Relaxed structures: SnSi5N8

Shear strain was applied to SnSi5N8 between [010] and [001]. The strain is the decrease of the right angle between them, in hundredths of a radian. Indices refer to the conventional cell of the ordered crystal (Pm). Only the atoms relaxed in the strained cells.

SnSi5N8 (Pm), +2.25% shear strain between [010] and [001], relaxed in HSE06 (VASP):
14
Lattice="-0.0419 -3.7439 6.7515 2.9787 0.0335 -0.0001 0.0882 7.8461 -0.0214" pbc="T T T"
N 1.56 5.451 0.175
Si 0.074 5.418 1.106
Si 2.994 2.36 1.509
N 1.509 1.483 1.973
N 0.044 3.971 2.066
N 0.009 -1.006 2.218
Si 1.495 -0.131 2.72
Sn 0.058 4.255 4.028
N 1.494 0.097 4.459
N 2.994 2.418 4.715
N 1.449 -2.615 4.802
Si 1.513 1.671 5.178
Si 1.458 -1.165 5.631
N 2.946 -1.12 6.551

SnSi5N8 (Pm), +2.25% shear strain between [010] and [001], relaxed in PBEsol (VASP):
14
Lattice="-0.042 -3.7353 6.7509 2.9892 0.0336 0 0.0885 7.8668 0.0001" pbc="T T T"
N 1.566 5.479 0.162
Si 0.074 5.437 1.099
Si 3.003 2.372 1.54
N 1.514 1.484 1.981
N 3.033 4.03 2.081
N 0.01 -1.019 2.215
Si 1.501 -0.137 2.718
Sn 0.058 4.306 4.049
N 1.5 0.096 4.456
N 3.006 2.427 4.669
N 1.454 -2.644 4.896
Si 1.519 1.691 5.154
Si 1.462 -1.144 5.659
N 2.955 -1.073 6.577

SnSi5N8 (Pm), +2.25% shear strain between [010] and [001], relaxed in r2SCAN (VASP):
14
Lattice="-0.042 -3.7358 6.75 2.9848 0.0336 0 0.0884 7.8528 -0.0082" pbc="T T T"
N 1.563 5.466 0.175
Si 0.073 5.431 1.108
Si 3 2.368 1.517
N 1.512 1.488 1.975
N 3.029 4.017 2.069
N 0.009 -1.006 2.218
Si 1.499 -0.127 2.72
Sn 0.059 4.272 4.039
N 1.497 0.097 4.459
N 3 2.415 4.701
N 1.453 -2.628 4.848
Si 1.515 1.679 5.173
Si 1.462 -1.157 5.641
N 2.952 -1.097 6.558

SnSi5N8 (Pm), +4.5% shear strain between [010] and [001], relaxed in HSE06 (VASP):
14
Lattice="-0.0838 -3.7439 6.7515 2.9787 0.0671 -0.0002 0.1764 7.8461 -0.0214" pbc="T T T"
N 1.631 5.47 0.174
Si 0.147 5.419 1.106
Si 3.009 2.394 1.51
N 1.528 1.5 1.975
N 3.067 4.04 2.065
N 0.018 -1.006 2.218
Si 1.501 -0.114 2.721
Sn 0.117 4.255 4.027
N 1.498 0.112 4.46
N 3.01 2.451 4.713
N 1.409 -2.598 4.801
Si 1.536 1.688 5.177
Si 1.427 -1.15 5.632
N 2.914 -1.089 6.552

SnSi5N8 (Pm), +4.5% shear strain between [010] and [001], relaxed in PBEsol (VASP):
14
Lattice="-0.084 -3.7353 6.7509 2.9892 0.0673 0 0.177 7.8668 0.0001" pbc="T T T"
N 1.637 5.499 0.161
Si 0.148 5.439 1.099
Si 3.018 2.406 1.541
N 1.533 1.502 1.983
N 3.077 4.066 2.08
N 0.02 -1.019 2.216
Si 1.507 -0.12 2.719
Sn 0.117 4.305 4.049
N 1.505 0.111 4.458
N 3.022 2.46 4.667
N 1.414 -2.627 4.894
Si 1.543 1.707 5.153
Si 1.43 -1.128 5.66
N 2.922 -1.042 6.578

SnSi5N8 (Pm), +4.5% shear strain between [010] and [001], relaxed in r2SCAN (VASP):
14
Lattice="-0.0839 -3.7358 6.75 2.9848 0.0671 -0.0001 0.1767 7.8528 -0.0082" pbc="T T T"
N 1.634 5.486 0.174
Si 0.147 5.433 1.107
Si 3.015 2.402 1.518
N 1.531 1.505 1.977
N 3.073 4.052 2.068
N 0.018 -1.006 2.219
Si 1.505 -0.11 2.721
Sn 0.118 4.272 4.038
N 1.501 0.113 4.461
N 3.015 2.449 4.699
N 1.413 -2.611 4.845
Si 1.538 1.695 5.173
Si 1.43 -1.141 5.641
N 2.92 -1.066 6.559

SnSi5N8 (Pm), +6.75% shear strain between [010] and [001], relaxed in HSE06 (VASP):
14
Lattice="-0.1256 -3.7439 6.7515 2.9787 0.1006 -0.0003 0.2646 7.8461 -0.0214" pbc="T T T"
N 1.703 5.491 0.171
Si 0.221 5.422 1.105
Si 3.024 2.429 1.512
N 1.547 1.518 1.979
N 3.112 4.076 2.063
N 0.027 -1.007 2.219
Si 1.507 -0.098 2.723
Sn 0.175 4.255 4.026
N 1.503 0.126 4.462
N 3.026 2.484 4.709
N 1.368 -2.581 4.798
Si 1.56 1.704 5.176
Si 1.396 -1.136 5.633
N 2.881 -1.06 6.555

SnSi5N8 (Pm), +6.75% shear strain between [010] and [001], relaxed in PBEsol (VASP):
14
Lattice="-0.1261 -3.7353 6.7509 2.9892 0.1009 0 0.2655 7.8668 0.0001" pbc="T T T"
N 1.71 5.52 0.158
Si 0.223 5.442 1.098
Si 3.032 2.441 1.544
N 1.552 1.519 1.987
N 3.122 4.102 2.078
N 0.03 -1.019 2.217
Si 1.514 -0.103 2.72
Sn 0.173 4.305 4.047
N 1.509 0.125 4.46
N 3.038 2.493 4.664
N 1.373 -2.609 4.891
Si 1.567 1.723 5.152
Si 1.397 -1.114 5.661
N 2.887 -1.014 6.58

SnSi5N8 (Pm), +6.75% shear strain between [010] and [001], relaxed in r2SCAN (VASP):
14
Lattice="-0.1259 -3.7358 6.75 2.9848 0.1007 -0.0001 0.2651 7.8528 -0.0082" pbc="T T T"
N 1.705 5.506 0.172
Si 0.22 5.436 1.107
Si 3.03 2.436 1.52
N 1.55 1.523 1.981
N 3.118 4.088 2.066
N 0.027 -1.006 2.22
Si 1.511 -0.094 2.723
Sn 0.177 4.271 4.037
N 1.506 0.127 4.462
N 3.031 2.482 4.696
N 1.373 -2.593 4.842
Si 1.561 1.711 5.171
Si 1.399 -1.127 5.642
N 2.887 -1.038 6.562
